Relaxed structures: Hg2AuBi

In Hg2AuBi, every Hg atom was replaced by K, Cu, Ag or In. Each began in the structure of Hg2AuBi, and the atoms and the lattice relaxed within its symmetry.

K2AuBi (F-43m), unstable to distortion according to a learned potential, relaxed in PBE (VASP):
{"group": "F-43m", "cell": {"a": 7.84}, "sites": [["Au", "4c", 0.25, 0.25, 0.25], ["Bi", "4a", 0, 0, 0], ["K", "4b", 0, 0, 0.5], ["K", "4d", 0.25, 0.25, 0.75]]}

Cu2AuBi (F-43m), unstable to distortion according to a learned potential, relaxed in r2SCAN (VASP):
{"group": "F-43m", "cell": {"a": 6.596}, "sites": [["Au", "4c", 0.25, 0.25, 0.25], ["Bi", "4a", 0, 0, 0], ["Cu", "4b", 0, 0, 0.5], ["Cu", "4d", 0.25, 0.25, 0.75]]}

Cu2AuBi (F-43m), unstable to distortion according to a learned potential, relaxed in PBE (VASP):
{"group": "F-43m", "cell": {"a": 6.665}, "sites": [["Au", "4c", 0.25, 0.25, 0.25], ["Bi", "4a", 0, 0, 0], ["Cu", "4b", 0, 0, 0.5], ["Cu", "4d", 0.25, 0.25, 0.75]]}

Ag2AuBi (F-43m), unstable to distortion according to a learned potential, relaxed in r2SCAN (VASP):
{"group": "F-43m", "cell": {"a": 6.923}, "sites": [["Ag", "4b", 0, 0, 0.5], ["Ag", "4d", 0.25, 0.25, 0.75], ["Au", "4c", 0.25, 0.25, 0.25], ["Bi", "4a", 0, 0, 0]]}

In2AuBi (F-43m), unstable to distortion according to a learned potential, relaxed in r2SCAN (VASP):
{"group": "F-43m", "cell": {"a": 7.408}, "sites": [["Au", "4c", 0.25, 0.25, 0.25], ["Bi", "4a", 0, 0, 0], ["In", "4b", 0, 0, 0.5], ["In", "4d", 0.25, 0.25, 0.75]]}

K2AuBi (F-43m), held on the lattice of Hg2AuBi, relaxed in r2SCAN (VASP):
{"group": "F-43m", "cell": {"a": 7.277}, "sites": [["Au", "4c", 0.25, 0.25, 0.25], ["Bi", "4a", 0, 0, 0], ["K", "4b", 0, 0, 0.5], ["K", "4d", 0.25, 0.25, 0.75]]}

K2AuBi (F-43m), held on the lattice of Hg2AuBi, relaxed in PBE (VASP):
{"group": "F-43m", "cell": {"a": 7.334}, "sites": [["Au", "4c", 0.25, 0.25, 0.25], ["Bi", "4a", 0, 0, 0], ["K", "4b", 0, 0, 0.5], ["K", "4d", 0.25, 0.25, 0.75]]}
